KLaHf2S6 (P4/mmm)

KLaHf2S6 was built from KLaHf2O6 (P4/mmm; itself made from SrTiO3 by substitution) by replacing O by S.

Method
VASP relaxed the cell in PBEsol, with PBE PAW potentials (S, K_sv, La, Hf_pv), a 520 eV cutoff, Gaussian smearing of 0.02 eV. That geometry also served for the hybrid HSE06 (our DFT code). A copy was also relaxed with the machine-learned potential MACE-MPA-0.

Computing times, on virtual CPUs of a shared Intel Xeon (Granite Rapids) server
Method | k-points | One run
PBEsol (VASP) | 5×5×3 | not given
r2SCAN (our DFT code) | 5×5×3 | 39 s on 1 CPU
HSE06 (our DFT code) | 3×3×2 | 3 min on 2 CPUs
MACE-MPA-0 | n/a | under 1 s on 1 CPU
One run is the wall time to compute the 10-atom cell from scratch, at fixed geometry with those k-points, plus any analysis of its bands, orbitals and charges, which differs between methods.

A machine-learned potential finds that this structure, once disturbed, distorts and gains at least 107 meV per atom. The HSE06 k-mesh misses a band edge, which was reached by a step of 0.34 eV along the PBEsol bands. The formation energy's elemental references include the S8 molecule.

Structure
The crystal is tetragonal (P4/mmm). Its primitive cell in POSCAR format:
KLaHf2S6
1.0
4.898 0 0
0 4.898 0
0 0 9.7956
S K La Hf
6 1 1 2
Direct
0 0.5 0.2852
0.5 0 0.2852
0.5 0.5 0
0 0.5 0.7148
0.5 0 0.7148
0.5 0.5 0.5
0 0 0
0 0 0.5
0.5 0.5 0.25
0.5 0.5 0.75

Properties
Band gap (eV): PBEsol gives 0.32, HSE06 gives 1.11
Formation energy (eV/atom): PBEsol gives −1.636, MACE-MPA-0 gives −1.595
Volume per atom (Å³): PBEsol gives 23.50, MACE-MPA-0 gives 24.17
Harmonic-mean electron mass (m_e): PBEsol gives 0.234

In PBEsol the gap is indirect; the valence edge is mainly S p; the conduction edge is mainly Hf d. PBEsol in the program GPAW has no result, as it didn't converge within the allowed steps.

Stability
At 0 K, PBEsol finds it unstable against strain.